Relaxed structures: CrRu3

Films of CrRu3 were cut with (0001) or (10-10) faces. Each has the bulk's composition, and bare surfaces. The in-plane lattice was held at the bulk's, and all atoms relaxed.

CrRu3 (P63/mmc), relaxed in r2SCAN:
{"group": "P6_3/mmc", "cell": {"a": 5.329, "c": 8.496}, "sites": [["Cr", "2a", 0, 0, 0], ["Cr", "2c", "1/3", "2/3", 0.25], ["Ru", "6g", 0, 0.5, 0], ["Ru", "6h", 0.1631, 0.3262, 0.75]]}

CrRu3 (P63/mmc), relaxed in PBEsol:
{"group": "P6_3/mmc", "cell": {"a": 5.306, "c": 8.463}, "sites": [["Cr", "2a", 0, 0, 0], ["Cr", "2c", "1/3", "2/3", 0.25], ["Ru", "6g", 0, 0.5, 0], ["Ru", "6h", 0.1633, 0.3267, 0.75]]}

CrRu3 (P63/mmc), relaxed in r2SCAN+rVV10:
{"group": "P6_3/mmc", "cell": {"a": 5.315, "c": 8.476}, "sites": [["Cr", "2a", 0, 0, 0], ["Cr", "2c", "1/3", "2/3", 0.25], ["Ru", "6g", 0, 0.5, 0], ["Ru", "6h", 0.1632, 0.3263, 0.75]]}

The (0001) surface of CrRu3 (P63/mmc), 10.6 Å film, spin-polarized, relaxed in r2SCAN (doubtful):
20
Lattice="5.3291 0 0 -2.6646 4.6151 0 0 0 21.4625" pbc="T T F"
Cr 0 3.077 6.417
Ru 1.321 0.763 6.466
Ru 4.008 0.763 6.466
Ru 2.665 3.09 6.466
Cr 0 0 8.49
Ru -1.329 2.309 8.573
Ru 1.329 2.309 8.573
Ru 0 4.612 8.573
Ru 0 1.508 10.731
Cr 2.665 1.538 10.731
Ru -1.358 3.861 10.731
Ru 1.358 3.861 10.731
Ru -1.329 2.309 12.889
Ru 1.329 2.309 12.889
Ru 0 4.612 12.889
Cr 0 0 12.972
Ru 1.321 0.763 14.996
Ru 4.008 0.763 14.996
Cr 0 3.077 15.045
Ru 2.665 3.09 14.996

The (0001) surface of CrRu3 (P63/mmc), 10.6 Å film, spin-polarized, relaxed in PBEsol:
20
Lattice="5.3058 0 0 -2.6529 4.5949 0 0 0 21.4625" pbc="T T F"
Ru 1.312 0.758 6.531
Ru 3.994 0.758 6.531
Ru 2.653 3.08 6.531
Cr 0 3.063 6.611
Cr 0 0 8.537
Ru -1.319 2.302 8.599
Ru 1.319 2.302 8.599
Ru 0 4.586 8.599
Ru 0 1.5 10.731
Cr 2.653 1.532 10.731
Ru -1.354 3.845 10.731
Ru 1.354 3.845 10.731
Cr 0 0 12.925
Ru -1.319 2.302 12.864
Ru 1.319 2.302 12.864
Ru 0 4.586 12.864
Ru 1.312 0.758 14.931
Ru 3.994 0.758 14.931
Cr 0 3.063 14.851
Ru 2.653 3.08 14.931

The (0001) surface of CrRu3 (P63/mmc), 10.6 Å film, spin-polarized, relaxed in r2SCAN+rVV10 (doubtful):
20
Lattice="5.3156 0 0 -2.6578 4.6034 0 0 0 21.4625" pbc="T T F"
Cr 0 3.069 6.431
Ru 1.318 0.761 6.477
Ru 3.998 0.761 6.477
Ru 2.658 3.082 6.477
Cr 0 0 8.496
Ru -1.326 2.303 8.582
Ru 1.326 2.303 8.582
Ru 0 4.6 8.582
Ru 0 1.503 10.731
Cr 2.658 1.534 10.731
Ru -1.356 3.852 10.731
Ru 1.356 3.852 10.731
Ru -1.326 2.303 12.881
Ru 1.326 2.303 12.881
Ru 0 4.6 12.881
Cr 0 0 12.966
Ru 1.318 0.761 14.985
Ru 3.998 0.761 14.985
Cr 0 3.069 15.032
Ru 2.658 3.082 14.985

The (10-10) surface of CrRu3 (P63/mmc), 11.5 Å film, relaxed in r2SCAN:
40
Lattice="5.3291 0 0 0 8.4969 0 0 0 23.6911" pbc="T T F"
Ru 1.365 6.373 6.532
Ru 3.964 6.373 6.532
Ru 0 4.299 7.342
Ru 0 8.447 7.342
Cr 2.665 4.307 7.442
Cr 2.665 8.438 7.442
Ru 1.377 2.124 7.932
Ru 3.952 2.124 7.932
Cr 0 6.373 8.72
Ru 2.665 6.373 8.748
Ru 1.323 0.002 9.538
Ru 4.006 0.002 9.538
Ru 1.323 4.247 9.538
Ru 4.006 4.247 9.538
Cr 2.665 2.124 10.248
Ru 0 2.124 10.299
Ru 1.31 6.373 11.123
Ru 4.019 6.373 11.123
Cr 0 0 11.846
Ru 2.665 0 11.846
Cr 0 4.248 11.846
Ru 2.665 4.248 11.846
Ru 1.31 2.124 12.568
Ru 4.019 2.124 12.568
Ru 0 6.373 13.392
Cr 2.665 6.373 13.443
Ru 1.323 4.25 14.153
Ru 4.006 4.25 14.153
Ru 1.323 8.495 14.153
Ru 4.006 8.495 14.153
Ru 2.665 2.124 14.943
Cr 0 2.124 14.971
Ru 1.377 6.373 15.759
Ru 3.952 6.373 15.759
Cr 2.665 0.059 16.249
Cr 2.665 4.19 16.249
Ru 0 0.05 16.349
Ru 0 4.198 16.349
Ru 1.365 2.124 17.159
Ru 3.964 2.124 17.159

The (10-10) surface of CrRu3 (P63/mmc), 11.5 Å film, relaxed in PBEsol:
40
Lattice="5.3058 0 0 0 8.4627 0 0 0 23.6911" pbc="T T F"
Ru 1.354 6.347 6.563
Ru 3.951 6.347 6.563
Ru 0 4.279 7.361
Cr 2.653 4.288 7.447
Ru 0 8.415 7.361
Cr 2.653 8.406 7.447
Ru 1.369 2.116 7.953
Ru 3.937 2.116 7.953
Cr 0 6.347 8.741
Ru 2.653 6.347 8.764
Ru 1.317 0.002 9.551
Ru 3.988 0.002 9.551
Ru 1.317 4.229 9.551
Ru 3.988 4.229 9.551
Ru 0 2.116 10.305
Cr 2.653 2.116 10.26
Ru 1.307 6.347 11.123
Ru 3.999 6.347 11.123
Cr 0 0 11.846
Ru 2.653 0 11.846
Cr 0 4.231 11.846
Ru 2.653 4.231 11.846
Ru 1.307 2.116 12.568
Ru 3.999 2.116 12.568
Ru 0 6.347 13.386
Cr 2.653 6.347 13.431
Ru 1.317 4.233 14.14
Ru 3.988 4.233 14.14
Ru 1.317 8.461 14.14
Ru 3.988 8.461 14.14
Ru 2.653 2.116 14.927
Cr 0 2.116 14.95
Ru 1.369 6.347 15.738
Ru 3.937 6.347 15.738
Cr 2.653 0.057 16.244
Cr 2.653 4.174 16.244
Ru 0 0.048 16.33
Ru 0 4.184 16.33
Ru 1.354 2.116 17.128
Ru 3.951 2.116 17.128

The (10-10) surface of CrRu3 (P63/mmc), 11.5 Å film, relaxed in r2SCAN+rVV10:
40
Lattice="5.3156 0 0 0 8.4755 0 0 0 23.6911" pbc="T T F"
Ru 1.362 6.357 6.54
Ru 3.954 6.357 6.54
Ru 0 4.288 7.351
Cr 2.658 4.295 7.447
Ru 0 8.425 7.351
Cr 2.658 8.418 7.447
Ru 1.372 2.119 7.94
Ru 3.943 2.119 7.94
Cr 0 6.357 8.731
Ru 2.658 6.357 8.755
Ru 1.32 0.001 9.545
Ru 3.996 0.001 9.545
Ru 1.32 4.236 9.545
Ru 3.996 4.236 9.545
Ru 0 2.119 10.303
Cr 2.658 2.119 10.252
Ru 1.307 6.357 11.123
Ru 4.008 6.357 11.123
Cr 0 0 11.846
Ru 2.658 0 11.846
Cr 0 4.238 11.846
Ru 2.658 4.238 11.846
Ru 1.307 2.119 12.568
Ru 4.008 2.119 12.568
Ru 0 6.357 13.388
Cr 2.658 6.357 13.439
Ru 1.32 4.239 14.146
Ru 3.996 4.239 14.146
Ru 1.32 8.474 14.146
Ru 3.996 8.474 14.146
Ru 2.658 2.119 14.936
Cr 0 2.119 14.96
Ru 1.372 6.357 15.751
Ru 3.943 6.357 15.751
Cr 2.658 0.057 16.244
Cr 2.658 4.18 16.244
Ru 0 0.05 16.34
Ru 0 4.187 16.34
Ru 1.362 2.119 17.151
Ru 3.954 2.119 17.151
